Computed properties of BaSrH3Br (C2/m)

BaSrH3Br was derived from Ba2H3Br (P-3m1) by replacing 50% of the Ba by Sr in an ordered pattern.

Method
We optimised the atoms and lattice with plane-wave r2SCAN in our DFT code, keeping the symmetry. We then ran G0W0@r2SCAN (VASP) on the result. For comparison we relaxed it with PBEsol (our DFT code).

Computing times, on virtual CPUs of a shared AMD EPYC server
Method | k-points | One run
r2SCAN (our DFT code) | 5×5×5 | 61 s on 1 CPU
PBEsol (our DFT code) | 5×5×5 | 31 s on 1 CPU
r2SCAN+D3(BJ) (our DFT code) | 5×5×5 | 34 s on 1 CPU
HSE06 (Quantum ESPRESSO) | 3×3×3 | not given
DD-r2SCANH (VASP) | 3×3×3 | not given
G0W0@r2SCAN (VASP) | 3×3×3 | not given
evGW0@r2SCAN (VASP) | 2×2×2 | not given
RPA@r2SCAN (VASP) | n/a | not given
One run is the wall time to compute the 12-atom cell from scratch, at fixed geometry with those k-points, plus any analysis of its bands, orbitals and charges, which differs between methods. One run of DD-r2SCANH (VASP) leaves out the run for its permittivity. The RPA's time for a cell covers about twenty starts of its program, on the primitive cell and several k-meshes, which count as one run.

The G0W0@r2SCAN gap is rough, as its basis and k-mesh aren't fully converged. The formation energy's elemental references include the Br2 molecule.

Structure
data_BaSrH3Br
_symmetry_space_group_name_H-M 'C2/m'
_symmetry_Int_Tables_number 12
_cell_length_a 16.601
_cell_length_b 4.295
_cell_length_c 7.494
_cell_angle_alpha 90
_cell_angle_beta 116.39
_cell_angle_gamma 90
loop_
_atom_site_label
_atom_site_fract_x
_atom_site_fract_y
_atom_site_fract_z
H1 0 0 0
H2 0 0.5 0.5
H3 0.573 0 0.2291
H4 0.0776 0 0.755
Br1 0.2471 0 0.2319
Ba1 0.0999 0 0.4332
Sr1 0.406 0 0.0707

Properties
Property | r2SCAN | G0W0@r2SCAN | PBEsol
Band gap (eV) | 2.56 | 3.96 | 1.82
Formation energy (eV/atom) | −1.173 | n/a | −1.062
Volume per atom (Å³) | 19.94 | n/a | 19.00
Mean static permittivity | 11.3 | n/a | 11.4

In r2SCAN the gap is indirect; the valence edge is mainly H s; the conduction edge is mainly Ba d and Sr d. The self-consistent evGW0@r2SCAN in the program VASP gives a band gap of 4.07 eV. The cohesive energies that follow leave out zero-point motion and spin-orbit coupling. Auxiliary-field quantum Monte Carlo (AFQMC, in our DFT code with VASP) gives a cohesive energy of 3.12 ± 0.09 eV/atom at the r2SCAN geometry, while PBEsol gives 3.10, r2SCAN gives 3.16, Hartree-Fock gives 2.35 and the RPA on Hartree-Fock's orbitals gives 3.00.

Stability
At 0 K, r2SCAN finds no imaginary vibration at the zone centre. Its r2SCAN energy of mixing from Ba2H3Br and Sr2H3Br in the P-3m1 structure is +7 meV/atom. The RPA's numerical error is about 5 meV per atom in a crystal with a clear gap and 15 in one without, or at times three times that, so it doesn't resolve smaller differences. In RPA@r2SCAN (VASP), at the r2SCAN geometry, this crystal's formation energy from the elements is −1.160 eV/atom, and its energy of mixing from Ba2H3Br and Sr2H3Br in the P-3m1 structure is 3.0 meV/atom.